Fe3Ni3B2 (P21)

The starting structure is Materials Project mp-1224887.

Method
VASP relaxed the atoms and the lattice in PBE, with PBE PAW potentials (B, Fe_pv, Ni_pv), a 520 eV cutoff, Gaussian smearing of 0.1 eV and 6×5×4 k-points along the computed cell's own vectors. The spins are collinear and spin–orbit coupling is left out, so no moment has an orbital part. An atom's moment is the part within a sphere round it, so the atoms' moments needn't add up to the cell's. In a test, such moments on V to Ni lay typically 0.2 to 0.4 μB from measured ordered moments. In a test, a search of spin orders like the one below ended with antiparallel spins for three in four known antiferromagnets, and with parallel ones for seven in eight ferromagnets.

Computing times, on virtual CPUs of a shared server
Method | k-points | Work | Runs | Total CPU time
PBE (VASP) | 6×5×4 | 1 cell of 16 atoms, relaxed | 4 | 7.5 h
A total includes any relaxation, mostly from another method's geometry, and further runs for band edges, spin states, other properties or references, whose cells and meshes can differ.

The PBE formation energy is against the pure elements, each relaxed by the same method, and has no fitted corrections. In a test on known compounds, such values lay typically 0.05 eV per atom from measured enthalpies, and over 0.18 in one case of ten. It doesn't show whether the crystal is stable against other compounds.

Structure
The crystal is monoclinic, P21 (No. 4), with a = 4.406 Å, b = 5.284 Å, c = 6.619 Å, β = 90.1°. These and the sites are of the conventional cell, and the computed one has 16 atoms.

Element | Site | Position | Spin moment in PBE (μB)
B | 2a | 0.1931, 0.1211, 0.5056 | −0.08
B | 2a | 0.6936, 0.3783, 0.0010 | −0.12
Fe | 2a | 0.1035, 0.8234, 0.3071 | 2.04
Fe | 2a | 0.3967, 0.1797, 0.8116 | 1.98
Fe | 2a | 0.4005, 0.1805, 0.1896 | 2.29
Ni | 2a | 0.9021, 0.3158, 0.3149 | 0.41
Ni | 2a | 0.3802, 0.4737, 0.4979 | 0.32
Ni | 2a | 0.1191, 0.5275, 0.0017 | 0.30

Results
Property | Method and value
Net spin moment of the 16-atom cell | PBE gives 13.97 μB
Formation energy | PBE gives −0.212 eV/atom
Volume | PBE gives 9.63 Å³ per atom

In PBE the state given has parallel spins, and no gap or one of under 0.1 eV. Its spins started with sizes of 3 μB on Fe and 1.5 μB on Ni. The crystal was first relaxed from a start with parallel spins, and two other patterns of signs were then tried at that geometry. The first state is the one given. The nearest other had antiparallel spins that cancel, and lay 57 meV per atom of Fe or Ni above it. An order that wasn't tried may lie lower. The relaxation kept the symmetry of the atoms and their starting spins. Any distortions of under 0.02 Å were then averaged out.